Relaxed structures: MgZn5O6

In MgZn5O6, one Zn atom in 15 (site 1 of 5) was replaced by Al, Cu or In. All runs used one cell of 36 atoms, in which the atoms and the lattice relaxed.

MgZn5O6 (Cm), relaxed in r2SCAN:
{"group": "Cm", "cell": {"a": 11.8, "b": 3.245, "c": 7.642, "beta": 104.44}, "sites": [["Mg", "2a", 0.0576, 0.5, 0.1112], ["O", "2a", 0.0952, 0, 0.5712], ["O", "2a", 0.1504, 0, 0.182], ["O", "2a", 0.2611, 0.5, 0.9054], ["O", "2a", 0.3174, 0.5, 0.5154], ["O", "2a", 0.4306, 0, 0.2372], ["O", "2a", 0.4837, 0, 0.8504], ["Zn", "2a", 0.11, 0.5, 0.7214], ["Zn", "2a", 0.2223, 0, 0.4437], ["Zn", "2a", 0.2786, 0, 0.0574], ["Zn", "2a", 0.3884, 0.5, 0.7773], ["Zn", "2a", 0.444, 0.5, 0.388]]}

Al substituting for Zn (site 1 of 5) in MgZn5O6 (Cm), 1 in 15, relaxed in r2SCAN:
36
Lattice="-1.9375 0 7.3934 -5.9099 -4.8642 -0.0044 5.9099 -4.8642 0.0044" pbc="T T T"
Al 3.183 -6.486 0.42
Zn -2.728 -4.873 0.436
Zn 3.182 -3.234 0.441
Mg 0.485 -8.106 0.816
Mg 0.485 -4.865 0.816
Mg 0.457 -1.621 0.824
O 1.592 -6.486 1.253
O -4.489 -4.867 1.342
O 1.421 -3.24 1.346
O -1.406 -1.621 1.625
O -1.25 -8.101 1.737
O -1.25 -4.87 1.737
Zn -1.423 -6.486 2.873
Zn 4.492 -4.842 2.874
Zn -1.418 -3.265 2.87
Zn 1.784 -6.486 3.297
Zn -4.149 -4.872 3.288
Zn 1.761 -3.235 3.292
O -3.152 -6.486 3.805
O 2.754 -4.862 3.812
O -3.156 -3.245 3.808
O 0.043 -6.486 4.207
O -5.899 -4.864 4.221
O 0.011 -3.243 4.225
Zn -0.111 -8.101 5.328
Zn -0.111 -4.87 5.328
Zn -0.118 -1.621 5.345
Zn -2.839 -6.486 5.744
Zn -2.823 -3.244 5.746
Zn 3.087 -4.862 5.75
O -1.843 -8.108 6.29
O -1.843 -4.863 6.29
O -1.859 -1.621 6.298
O -4.585 -6.486 6.698
O 1.316 -5.006 6.801
O -4.594 -3.101 6.796

Al substituting for Zn (site 1 of 5) in MgZn5O6 (Cm), 1 in 15, relaxed in PBE:
36
Lattice="-1.9715 0 7.4919 -5.9948 -4.9266 0.0006 5.9948 -4.9266 -0.0006" pbc="T T T"
Al 3.225 -6.569 0.423
Zn -2.772 -4.936 0.451
Zn 3.223 -3.275 0.451
Mg 0.492 -8.21 0.825
Mg 0.492 -4.927 0.825
Mg 0.458 -1.642 0.836
O 1.615 -6.569 1.26
O -4.56 -4.931 1.361
O 1.435 -3.28 1.36
O -1.429 -1.642 1.641
O -1.264 -8.204 1.757
O -1.264 -4.934 1.757
Zn -1.445 -6.569 2.91
Zn 4.552 -4.9 2.907
Zn -1.443 -3.311 2.908
Zn 1.811 -6.569 3.339
Zn -4.214 -4.935 3.332
Zn 1.781 -3.276 3.332
O -3.198 -6.569 3.856
O 2.792 -4.923 3.861
O -3.203 -3.288 3.862
O 0.044 -6.569 4.258
O -5.987 -4.925 4.28
O 0.008 -3.286 4.279
Zn -0.122 -8.202 5.398
Zn -0.122 -4.936 5.398
Zn -0.123 -1.642 5.416
Zn -2.886 -6.569 5.824
Zn 3.129 -4.928 5.827
Zn -2.866 -3.283 5.828
O -1.873 -8.213 6.376
O -1.873 -4.925 6.376
O -1.884 -1.642 6.385
O -4.655 -6.569 6.791
O 1.33 -5.073 6.892
O -4.665 -3.138 6.892

Cu substituting for Zn (site 1 of 5) in MgZn5O6 (Cm), 1 in 15, spin-polarized, relaxed in r2SCAN:
36
Lattice="-1.9198 0 7.3177 -5.922 -4.892 -0.0217 5.922 -4.892 0.0217" pbc="T T T"
Zn -2.727 -4.903 0.427
Zn 3.195 -3.25 0.449
Cu 3.165 -6.523 0.502
Mg 0.459 -8.171 0.799
Mg 0.459 -4.874 0.799
Mg 0.5 -1.631 0.799
O 1.39 -6.523 1.274
O -4.492 -4.89 1.31
O 1.43 -3.263 1.331
O -1.269 -8.152 1.747
O -1.269 -4.894 1.747
O -1.227 -1.631 1.713
Zn -1.399 -6.523 2.849
Zn -1.397 -3.253 2.831
Zn 4.525 -4.901 2.853
Zn 1.778 -6.523 3.225
Zn -4.132 -4.888 3.241
Zn 1.79 -3.265 3.262
O -3.156 -3.247 3.744
O -3.157 -6.523 3.751
O 2.766 -4.906 3.766
O 0.051 -6.523 4.192
O -5.883 -4.885 4.167
O 0.039 -3.269 4.189
Zn -0.075 -8.151 5.303
Zn -0.075 -4.894 5.303
Zn -0.076 -1.631 5.276
Zn -2.815 -6.523 5.688
Zn 3.083 -4.908 5.715
Zn -2.839 -3.245 5.694
O -1.844 -8.165 6.194
O -1.844 -4.881 6.194
O -1.826 -1.631 6.197
O -4.568 -6.523 6.62
O 1.345 -4.88 6.682
O -4.577 -3.274 6.66

Cu substituting for Zn (site 1 of 5) in MgZn5O6 (Cm), 1 in 15, spin-polarized, relaxed in PBE:
36
Lattice="-1.9688 0 7.4726 -6.0039 -4.9287 -0.004 6.0039 -4.9287 0.004" pbc="T T T"
Zn -2.777 -4.924 0.435
Zn 3.226 -3.291 0.439
Cu 3.217 -6.572 0.467
Mg 0.46 -8.219 0.831
Mg 0.46 -4.924 0.831
Mg 0.483 -1.643 0.823
O -4.558 -4.926 1.348
O 1.398 -6.572 1.355
O 1.446 -3.288 1.352
O -1.303 -8.219 1.772
O -1.303 -4.924 1.772
O -1.266 -1.643 1.764
Zn -1.434 -6.572 2.898
Zn 4.566 -4.935 2.9
Zn -1.437 -3.279 2.896
Zn 1.788 -6.572 3.303
Zn -4.206 -4.925 3.31
Zn 1.798 -3.289 3.314
O -3.205 -6.572 3.843
O 2.8 -4.935 3.848
O -3.204 -3.279 3.844
O 0.023 -6.572 4.273
O -5.978 -4.922 4.263
O 0.026 -3.292 4.267
Zn -0.1 -8.21 5.405
Zn -0.1 -4.933 5.405
Zn -0.091 -1.643 5.387
Zn -2.868 -6.572 5.81
Zn 3.129 -4.94 5.818
Zn -2.875 -3.274 5.814
O -1.87 -8.22 6.349
O -1.87 -4.923 6.349
O -1.852 -1.643 6.343
O -4.644 -6.572 6.768
O 1.36 -4.933 6.777
O -4.644 -3.281 6.774

In substituting for Zn (site 1 of 5) in MgZn5O6 (Cm), 1 in 15, relaxed in r2SCAN:
36
Lattice="-1.9451 0 7.4429 -5.9633 -4.9035 -0.0123 5.9633 -4.9035 0.0123" pbc="T T T"
In 3.24 -6.538 0.411
Zn -2.759 -4.943 0.434
Zn 3.204 -3.23 0.446
Mg 0.422 -8.194 0.84
Mg 0.422 -4.882 0.84
Mg 0.538 -1.635 0.833
O -4.516 -4.885 1.348
O 1.379 -6.538 1.382
O 1.447 -3.287 1.36
O -1.31 -8.174 1.772
O -1.31 -4.902 1.772
O -1.2 -1.635 1.814
Zn -1.44 -6.538 2.897
Zn 4.552 -4.876 2.933
Zn -1.411 -3.296 2.921
Zn -4.177 -4.906 3.304
Zn 1.786 -3.266 3.316
Zn 1.766 -6.538 3.364
O -3.187 -6.538 3.833
O 2.784 -4.908 3.822
O -3.179 -3.265 3.81
O -5.935 -4.913 4.245
O 0.009 -6.538 4.26
O 0.029 -3.259 4.257
Zn -0.121 -8.186 5.343
Zn -0.121 -4.89 5.343
Zn -0.1 -1.635 5.379
Zn -2.794 -3.295 5.74
Zn -2.855 -6.538 5.783
Zn 3.169 -4.877 5.752
O -1.839 -8.16 6.335
O -1.839 -4.916 6.335
O -1.873 -1.635 6.348
O -4.619 -6.538 6.728
O 1.374 -4.821 6.678
O -4.589 -3.351 6.666

In substituting for Zn (site 1 of 5) in MgZn5O6 (Cm), 1 in 15, relaxed in PBE:
36
Lattice="-1.9829 0 7.5451 -6.0505 -4.9665 -0.005 6.0505 -4.9665 0.005" pbc="T T T"
In 3.279 -6.622 0.416
Zn -2.805 -5.007 0.448
Zn 3.246 -3.271 0.453
Mg 0.538 -1.656 0.844
Mg 0.427 -8.3 0.85
Mg 0.427 -4.944 0.85
O 1.395 -6.622 1.394
O -4.589 -4.95 1.368
O 1.461 -3.327 1.373
O -1.325 -8.279 1.793
O -1.325 -4.965 1.793
O -1.223 -1.656 1.834
Zn -1.464 -6.622 2.935
Zn 4.613 -4.937 2.966
Zn -1.437 -3.341 2.961
Zn 1.789 -6.622 3.406
Zn -4.243 -4.97 3.35
Zn 1.807 -3.308 3.355
O -3.235 -6.622 3.887
O 2.823 -4.97 3.871
O -3.227 -3.308 3.866
O 0.009 -6.622 4.315
O -6.024 -4.975 4.307
O 0.026 -3.302 4.312
Zn -0.132 -8.291 5.416
Zn -0.132 -4.953 5.416
Zn -0.107 -1.656 5.452
Zn 3.208 -4.943 5.83
Zn -2.842 -3.335 5.825
Zn -2.902 -6.622 5.866
O -1.871 -8.266 6.425
O -1.871 -4.978 6.425
O -1.9 -1.656 6.437
O -4.691 -6.622 6.825
O 1.386 -4.888 6.772
O -4.664 -3.39 6.767
